ScInGa2Se6 (P-3m1)

ScInGa2Se6 was built from ScInGa2O6 (P-3m1; itself made from InGaO3 by substitution) by replacing O by Se.

How was it computed?
r2SCAN: meta-GGA DFT (our DFT code), gave the structure
PBE: plane-wave DFT (VASP), relaxed for itself
SevenNet-l3i5: machine-learned potential, relaxed for itself

Computing times, on virtual CPUs of a shared Intel Xeon (Granite Rapids) server
Method | k-points | One run
r2SCAN (our DFT code) | 9×9×2 | 1.9 min on 1 CPU
r2SCAN (VASP) | 9×9×2 | not given
PBE (VASP) | 9×9×2 | not given
revTPSS (VASP) | 9×9×2 | not given
HSE06 (VASP) | 5×5×1 | not given
SevenNet-l3i5 | n/a | under 1 s on 1 CPU
One run is the wall time to compute the 10-atom cell from scratch, at fixed geometry with those k-points, plus any analysis of its bands, orbitals and charges, which differs between methods.

The cell's proportions changed by 30% as it relaxed. The density of states is a broadened average over interpolated bands, and can be 20% or more from the value at the Fermi level itself.

Where are the atoms?
data_ScInGa2Se6
_symmetry_space_group_name_H-M 'P-3m1'
_symmetry_Int_Tables_number 164
_cell_length_a 3.948
_cell_length_b 3.948
_cell_length_c 18.413
_cell_angle_alpha 90
_cell_angle_beta 90
_cell_angle_gamma 120
loop_
_atom_site_label
_atom_site_fract_x
_atom_site_fract_y
_atom_site_fract_z
Se1 0.3333 0.6667 0.4161
Se2 0.3333 0.6667 0.0801
Se3 0 0 0.2309
Sc1 0 0 0
Ga1 0.3333 0.6667 0.2826
In1 0 0 0.5

What does the calculation predict?
Formation energy (eV/atom): r2SCAN gives −0.866, PBE gives −0.718, SevenNet-l3i5 gives −0.746
Volume per atom (Å³): r2SCAN gives 24.85, PBE gives 25.69, SevenNet-l3i5 gives 26.21
Bulk modulus (GPa): SevenNet-l3i5 gives 23
Density of states at E_F (states/eV per atom): r2SCAN gives 0.30, PBE gives 0.35
Highest phonon at Γ (cm⁻¹): PBE gives 235, SevenNet-l3i5 gives 209

It has no band gap in r2SCAN, and the states at the Fermi level are mainly Se p. With 11×11×3 k-points in place of 9×9×2, r2SCAN gives a density of states at E_F of 0.34 states/eV per atom.

What is known of its stability?
At 0 K, PBE finds no imaginary vibration at the zone centre.